Crystal record: In3Ga2P4Sb (Cm)

The starting structure is that of InP (F-43m), with 2/5 of the In replaced by Ga and 1/5 of the P replaced by Sb in one ordered arrangement.

Method
HSE06: hybrid DFT (our DFT code), gave the structure
r2SCAN: meta-GGA DFT (our DFT code), relaxed for itself
MACE-MPA-0: machine-learned potential, relaxed for itself

Computing times, on virtual CPUs of a shared AMD EPYC server
Method | k-points | One run
HSE06 (our DFT code) | 6×4×6 | 84 s on 6 CPUs
HSE06 (VASP) | 4×3×4 | not given
r2SCAN (our DFT code) | 6×4×6 | 1.7 min on 1 CPU
TM (VASP) | 6×4×6 | not given
r2SCAN+D3(BJ)-ATM (our DFT code) | 6×4×6 | 74 s on 1 CPU
HISS (our DFT code) | 4×3×4 | 82 s on 2 CPUs
MACE-MPA-0 | n/a | under 1 s on 1 CPU
One run is the wall time to compute the 10-atom cell from scratch, at fixed geometry with those k-points, plus any analysis of its bands, orbitals and charges, which differs between methods. Semilocal runs correct the energies, forces and stresses of HSE06 (VASP) and HISS (our DFT code) for a coarse k-mesh, and a single run's time leaves them out.

Spin-orbit coupling is left out of the properties listed below, though the crystal holds Sb. The formation energy's elemental references include orthorhombic P.

Structure
data_In3Ga2P4Sb
_symmetry_space_group_name_H-M 'Cm'
_symmetry_Int_Tables_number 8
_cell_length_a 21.465
_cell_length_b 4.141
_cell_length_c 5.865
_cell_angle_alpha 90
_cell_angle_beta 105.65
_cell_angle_gamma 90
loop_
_atom_site_label
_atom_site_fract_x
_atom_site_fract_y
_atom_site_fract_z
P1 0.5043 0 0.7387
P2 0.8977 0 0.1357
P3 0.7014 0 0.9734
P4 0.1018 0 0.3341
Ga1 0.797 0 0.84
Ga2 0.1943 0 0.1876
In1 0.9992 0 0.9856
In2 0.4033 0 0.3935
In3 0.6067 0 0.5948
Sb1 0.2942 0 0.5666

Stability
At 0 K, PBEsol in our DFT code finds no imaginary vibration at the zone centre.

Properties
Property | Method and value
Band gap (eV) | HSE06 gives 1.07, r2SCAN gives 0.74
Formation energy (eV/atom) | HSE06 gives −0.335, r2SCAN gives −0.357, MACE-MPA-0 gives −0.252
Volume per atom (Å³) | HSE06 gives 25.10, r2SCAN gives 25.10, MACE-MPA-0 gives 25.92
Bulk modulus (GPa) | MACE-MPA-0 gives 65

In HSE06 the gap is direct; the valence edge is mainly Sb p and P p; the conduction edge is mainly P s, In s and Ga s. Local-orbital PBEsol in the program GPAW disagrees on the band gap, giving 0.30 eV. PBEsol in our DFT code disagrees on the band gap, giving 0.32 eV.